Relaxed structures: Ag2CuPTe4

One point defect at a time was put into Ag2CuPTe4: Ag vacancy (site 2 of 2); Kr interstitial. The perfect cell has 32 atoms. Its lattice was held, and the atoms relaxed.

Ag2CuPTe4 (I-4), relaxed in HSE06:
{"group": "I-4", "cell": {"a": 6.319, "c": 11.601}, "sites": [["Ag", "2a", 0, 0, 0], ["Ag", "2d", 0, 0.5, 0.75], ["Cu", "2b", 0, 0, 0.5], ["P", "2c", 0, 0.5, 0.25], ["Te", "8g", 0.2135, 0.2613, 0.3761]]}

Ag2CuPTe4 (I-4), relaxed in r2SCAN0:
{"group": "I-4", "cell": {"a": 6.313, "c": 11.483}, "sites": [["Ag", "2a", 0, 0, 0], ["Ag", "2d", 0, 0.5, 0.75], ["Cu", "2b", 0, 0, 0.5], ["P", "2c", 0, 0.5, 0.25], ["Te", "8g", 0.2124, 0.2619, 0.376]]}

A neutral Ag vacancy (site 2 of 2) in Ag2CuPTe4 (I-4), 32-atom cell, relaxed in r2SCAN:
{"group": "I-4", "cell": {"a": 8.91, "c": 23.161}, "sites": [["Ag", "2a", 0, 0, 0], ["Ag", "2b", 0, 0, 0.5], ["Ag", "2c", 0, 0.5, 0.25], ["Ag", "8g", 0.2395, 0.2514, 0.6283], ["Cu", "8g", 0.2442, 0.7508, 0.6268], ["P", "4e", 0, 0, 0.2518], ["P", "4f", 0, 0.5, 0.0013], ["Te", "8g", 0.0122, 0.2678, 0.4343], ["Te", "8g", 0.0129, 0.7714, 0.1857], ["Te", "8g", 0.014, 0.271, 0.9363], ["Te", "8g", 0.0172, 0.7601, 0.6937]]}

A neutral Ag vacancy (site 2 of 2) in Ag2CuPTe4 (I-4), 32-atom cell, relaxed in PBEsol:
{"group": "I-4", "cell": {"a": 8.763, "c": 23.153}, "sites": [["Ag", "2a", 0, 0, 0], ["Ag", "2b", 0, 0, 0.5], ["Ag", "2c", 0, 0.5, 0.25], ["Ag", "8g", 0.2382, 0.2521, 0.6286], ["Cu", "8g", 0.2435, 0.7501, 0.6271], ["P", "4e", 0, 0, 0.2517], ["P", "4f", 0, 0.5, 0.0017], ["Te", "8g", 0.0112, 0.2632, 0.4335], ["Te", "8g", 0.0116, 0.7677, 0.1852], ["Te", "8g", 0.0131, 0.2673, 0.936], ["Te", "8g", 0.0169, 0.7542, 0.6945]]}

A neutral Ag vacancy (site 2 of 2) in Ag2CuPTe4 (I-4), 32-atom cell, relaxed in HSE06:
{"group": "I-4", "cell": {"a": 8.937, "c": 23.202}, "sites": [["Ag", "2a", 0, 0, 0], ["Ag", "2b", 0, 0, 0.5], ["Ag", "2c", 0, 0.5, 0.25], ["Ag", "8g", 0.24, 0.2514, 0.6284], ["Cu", "8g", 0.2435, 0.7506, 0.6268], ["P", "4e", 0, 0, 0.2514], ["P", "4f", 0, 0.5, 0.0013], ["Te", "8g", 0.0112, 0.2716, 0.4352], ["Te", "8g", 0.0122, 0.7749, 0.1864], ["Te", "8g", 0.0127, 0.2742, 0.9371], ["Te", "8g", 0.0154, 0.7632, 0.6944]]}

A neutral Kr interstitial in Ag2CuPTe4 (I-4), 32-atom cell, relaxed in r2SCAN (doubtful: a reported test of magnetic order or of stability may not show what is said of it):
33
Lattice="6.3006 -6.3006 0 -6.3006 -6.3006 0 0 -6.3006 -11.5807" pbc="T T T"
Cu -3.136 -9.792 -11.378
Ag 5.557 -12.904 -10.945
Te 1.74 -7.797 -10.43
Te 1.688 -14.434 -10.118
Te -1.303 -10.96 -10.061
Te 4.677 -10.542 -10.055
Ag 3.306 -12.564 -8.659
P 0.284 -9.572 -8.686
P 0.096 -15.653 -8.625
Ag -3.121 -12.54 -8.574
Te -1.435 -8.231 -7.314
Te -1.293 -14.164 -7.154
Te 1.438 -11.113 -7.089
Te -4.948 -10.997 -7.055
Cu -0.598 -6.095 -6.231
Ag 3.118 -9.367 -5.848
Cu 0.068 -12.698 -5.615
Ag -2.906 -9.767 -5.426
Te 1.92 -6.999 -4.926
Ag -0.735 -8.053 -4.476
Te -4.512 -7.761 -4.316
Te -1.645 -4.81 -4.308
Te -1.234 -11.334 -3.918
P 3.299 -6.378 -2.873
Kr 1.534 -9.567 -2.813
Ag 0.174 -3.195 -2.808
P -3.067 -6.369 -2.748
Te -1.477 -7.947 -1.744
Te 1.933 -4.869 -1.366
Te 4.479 -8.148 -1.306
Te -4.406 -5.564 -0.663
Cu -3.016 -9.324 -0.273
Ag 0.086 -6.457 -0.036

A neutral Kr interstitial in Ag2CuPTe4 (I-4), 32-atom cell, relaxed in PBEsol (doubtful: a reported test of magnetic order or of stability may not show what is said of it):
33
Lattice="6.1963 -6.1963 0 -6.1963 -6.1963 0 0 -6.1963 -11.5765" pbc="T T T"
Cu -3.076 -9.625 -11.361
Ag 5.47 -12.667 -10.954
Te 1.712 -7.697 -10.404
Te 1.768 -14.11 -10.088
Te -1.298 -10.867 -10.076
Te 4.623 -10.324 -10.034
P 0.307 -9.476 -8.72
P 0.196 -15.388 -8.604
Ag -3.039 -12.424 -8.565
Ag 3.483 -12.39 -8.595
Te -1.446 -8.258 -7.272
Te -1.201 -13.896 -7.125
Te 1.554 -10.957 -7.129
Te -4.815 -10.963 -7.013
Cu -0.751 -6 -6.42
Ag 3.061 -9.113 -5.866
Cu 0.096 -12.363 -5.627
Ag -3.075 -9.571 -5.334
Te 1.741 -6.926 -4.9
Ag -0.954 -7.773 -4.477
Te -1.592 -4.677 -4.414
Te -4.508 -7.554 -4.244
Te -1.27 -11.06 -3.964
P 3.256 -6.327 -2.891
Kr 1.507 -9.41 -2.808
Ag 0.183 -3.221 -2.848
P -3.013 -6.178 -2.696
Te -1.44 -7.813 -1.731
Te 1.902 -4.803 -1.378
Te 4.48 -8.072 -1.29
Te -4.404 -5.44 -0.617
Cu -2.967 -9.178 -0.28
Ag 0.13 -6.38 -0.046
